Relaxed structures: CuAlAs2P2

In CuAlAs2P2, every As atom was replaced by Sb or Bi. Each began in the structure of CuAlAs2P2, and the atoms and the lattice relaxed within its symmetry.

CuAlSb2P2 (C2), held on the lattice of CuAlAs2P2, relaxed in PBEsol (GPAW):
{"group": "C2", "cell": {"a": 10.203, "b": 4.165, "c": 6.972, "beta": 131.16}, "sites": [["Al", "2b", 0, 0.7341, 0.5], ["Cu", "2a", 0, 0.0592, 0], ["P", "4c", 0.0531, 0.3495, 0.3143], ["Sb", "4c", 0.2335, 0.6288, 0.2313]]}
